Orthorhombic Na12Au2CuAgO8 from first principles

Na12Au2CuAgO8 was modelled from Na6AuCuO4 (Cmmm; itself made from Na3AuO2 by substitution) by replacing 50% of the Cu by Ag in an ordered pattern.

Method
Structure relaxed by PBE in our DFT code. Also run on that structure: the hybrid HSEsol (VASP). Relaxed separately: the machine-learned potential MACE-MPA-0 and r2SCAN (our DFT code).

Computing times, on virtual CPUs of a shared Intel Xeon (Granite Rapids) server
Method | k-points | One run
PBE (our DFT code) | 2×2×5 | 2.7 min on 1 CPU
r2SCAN (our DFT code) | 2×2×5 | 68 s on 1 CPU
HSEsol (VASP) | 1×1×3 | not given
MACE-MPA-0 | n/a | under 1 s on 1 CPU
One run is the wall time to compute the 24-atom cell from scratch, at fixed geometry with those k-points, plus any analysis of its bands, orbitals and charges, which differs between methods.

Structure
The crystal is orthorhombic, Amm2 (No. 38), with a = 4.627 Å, b = 13.711 Å, c = 13.853 Å. Its sites are O 4d (0, 0.3336, 0.3538), 4d (0, 0.1622, 0.1453), 4e (1/2, 0.3524, 0.1630), 4e (1/2, 0.1324, 0.3367); Na 4e (1/2, 0.1547, 0.4994), 4d (0, 0.3307, 0.1809), 4e (1/2, 0.3134, 0.3309), 4d (0, 0.1609, 0.3197), 4e (1/2, 0.1784, 0.1675), 2a (0, 0, 0.1546), 2a (0, 0, 0.8495); Ag 2b (1/2, 0, 0.6675); Cu 2b (1/2, 0, 0.3346); Au 4d (0, 0.3318, 0.4997).

Stability
At 0 K, PBE finds no imaginary vibration at the zone centre.

Properties
Property | PBE | HSEsol | MACE-MPA-0 | r2SCAN
Band gap (eV) | 1.45 | 2.94 | n/a | 1.80
Formation energy (eV/atom) | −1.081 | n/a | −1.180 | −1.188
Volume per atom (Å³) | 18.31 | n/a | 18.27 | 17.52
Bulk modulus (GPa) | 39 | n/a | 37 | n/a
Harmonic-mean electron mass (m_e) | 1.028 | n/a | n/a | 1.274
Shear modulus (GPa) | 15 | n/a | 16 | n/a

In PBE the gap is direct; the valence edge is mainly O p and Cu d.